Relaxed structures: WMoS3Se

Sheets with different numbers of (100) layers were taken from layered WMoS3Se, stacked as in the bulk. Indices refer to the conventional cell of the ordered crystal (Cm). Each sheet stands free in vacuum, and its atoms and in-plane lattice relaxed.

A sheet of WMoS3Se (Cm), 1 layer, relaxed in rVV10:
6
Lattice="3.2456 0 0 0 5.6198 0 0 0 16.3187" pbc="T T F"
Se 1.623 4.682 6.494
S 0 1.877 6.677
Mo 0 0.008 8.237
W 1.623 2.801 8.243
S 0 1.877 9.82
S 1.623 4.678 9.787

A sheet of WMoS3Se (Cm), 2 layers, relaxed in rVV10:
12
Lattice="3.248 0 0 0 5.6238 0 0 0 22.6287" pbc="T T F"
Se 1.624 4.688 6.479
S 0 1.879 6.66
Mo 0 0.011 8.221
W 1.624 2.804 8.225
S 0 1.884 9.804
S 1.624 4.681 9.768
Se 0 5.597 12.825
S 1.624 2.791 13.001
Mo 1.624 0.921 14.564
W 0 3.714 14.569
S 1.624 2.792 16.146
S 0 5.593 16.113

A sheet of WMoS3Se (Cm), 3 layers, relaxed in rVV10:
18
Lattice="3.2489 0 0 0 5.6252 0 0 0 28.9386" pbc="T T F"
Se 1.624 4.69 6.469
S 0 1.88 6.65
Mo 0 0.012 8.211
W 1.624 2.805 8.215
S 0 1.885 9.794
S 1.624 4.682 9.758
Se 0 5.601 12.81
S 1.624 2.792 12.984
Mo 1.624 0.924 14.548
W 0 3.716 14.55
S 1.624 2.797 16.13
S 0 5.594 16.095
Se 1.624 0.888 19.146
S 0 3.706 19.322
Mo 0 1.836 20.884
W 1.624 4.63 20.889
S 1.624 0.884 22.433
S 0 3.707 22.465

A sheet of WMoS3Se (Cm), 5 layers, relaxed in r2SCAN+D3(BJ):
30
Lattice="3.2017 0 0 0 5.5442 0 0 0 41.5585" pbc="T T F"
Se 1.601 4.622 6.516
S 0 1.854 6.685
Mo 0 0.012 8.224
W 1.601 2.766 8.228
S 0 1.858 9.783
S 1.601 4.616 9.75
Se 0 5.523 12.838
S 1.601 2.755 13.002
Mo 1.601 0.913 14.543
W 0 3.666 14.545
S 1.601 2.759 16.1
S 0 5.516 16.069
Se 1.601 0.877 19.152
S 0 3.654 19.316
Mo 0 1.812 20.856
W 1.601 4.565 20.859
S 1.601 0.871 22.383
S 0 3.658 22.414
Se 0 1.777 25.466
S 1.601 4.553 25.63
Mo 1.601 2.711 27.17
W 0 5.464 27.173
S 0 1.77 28.696
S 1.601 4.557 28.728
Se 1.601 2.677 31.78
S 0 5.455 31.945
W 1.601 0.821 33.489
Mo 0 3.611 33.484
S 1.601 2.673 35.014
S 0 5.455 35.044

A sheet of WMoS3Se (Cm), 5 layers, relaxed in rVV10:
30
Lattice="3.25 0 0 0 5.627 0 0 0 41.5585" pbc="T T F"
Se 1.625 4.692 6.458
S 0 1.882 6.639
Mo 0 0.015 8.199
W 1.625 2.806 8.203
S 1.625 4.685 9.745
S 0 1.887 9.782
Se 0 5.606 12.794
S 1.625 2.796 12.968
Mo 1.625 0.927 14.532
W 0 3.72 14.534
S 1.625 2.801 16.113
S 0 5.598 16.078
Se 1.625 0.891 19.121
S 0 3.708 19.295
Mo 0 1.839 20.859
W 1.625 4.632 20.861
S 1.625 0.883 22.405
S 0 3.713 22.44
Se 0 1.804 25.448
S 1.625 4.621 25.622
Mo 1.625 2.752 27.186
W 0 5.545 27.188
S 0 1.796 28.732
S 1.625 4.626 28.767
Se 1.625 2.717 31.775
S 0 5.536 31.951
W 1.625 0.833 33.517
Mo 0 3.665 33.513
S 1.625 2.713 35.061
S 0 5.537 35.094
